Relaxed structures: FeAl2F9

In FeAl2F9, a fraction x of the Al atoms was replaced by Ga. Every composition used one cell of 12 atoms with 2 of these sites, and the atoms and the lattice relaxed.

FeAl2F9 (P-3m1), spin-polarized, relaxed in PBE (VASP):
{"group": "P-3m1", "cell": {"a": 5.266, "c": 6.48}, "sites": [["Al", "2d", "1/3", "2/3", 0.6577], ["F", "3f", 0, 0.5, 0.5], ["F", "6i", 0.172, 0.3439, 0.823], ["Fe", "1a", 0, 0, 0]]}
